Computed properties of TbSc4 (Fmmm)

TbSc4 was derived from YSc4 (I4/mmm) by replacing Y by Gd, then replacing Gd by Tb.

How was it computed?
PBEsol: plane-wave DFT, gave the structure
PET-OMat-S: machine-learned potential, relaxed for itself

Computing times, on virtual CPUs of a shared AMD EPYC server
Method | k-points | One run
PBEsol | 7×7×7 | 1.9 min on 4 CPUs
PET-OMat-S | n/a | under 1 s on 1 CPU
One run is the wall time to compute the 10-atom cell from scratch, at fixed geometry with those k-points, plus any analysis of its bands, orbitals and charges, which differs between methods.

To within 0.02 Å, the relaxed crystal has the higher symmetry I4/mmm. In a test of crystals so near a higher symmetry, about one in twenty had stopped over 1 meV per atom short of its minimum. PBEsol: Without U the 4f levels lie too near the Fermi level. The density of states is a broadened average over interpolated bands, and can be 20% or more from the value at the Fermi level itself. Bulk TbSc4 was computed with one antiparallel order, which can lower its symmetry. At its relaxed geometry under PBEsol, the parallel order ends within 15 meV per magnetic atom, so the true order is left open.

Where are the atoms?
{"space_group": "Fmmm (No. 69)", "abc_angstrom": [4.605, 4.607, 23.007], "angles": [90, 90, 90], "sites": [["Sc", "8i", 0, 0, 0.2012], ["Sc", "8i", 0, 0, 0.3968], ["Tb", "4a", 0, 0, 0]]}

What is known of its stability?
At 0 K, PET-OMat-S finds no imaginary vibration in a supercell of 40 atoms. In PBEsol it is unstable against its elements.

What does the calculation predict?
Property | Method and value
Formation energy (eV/atom) | PBEsol gives 0.033, PET-OMat-S gives 0.058
Volume per atom (Å³) | PBEsol gives 24.41, PET-OMat-S gives 26.00
Bulk modulus (GPa) | PET-OMat-S gives 47
Density of states within 0.4 eV of E_F (states/eV per atom) | PBEsol gives 2.62

It has no band gap in PBEsol, and the states at the Fermi level are mainly Sc d and Tb f. r2SCAN in a DFT program has no result, as its electronic state failed the program's own checks.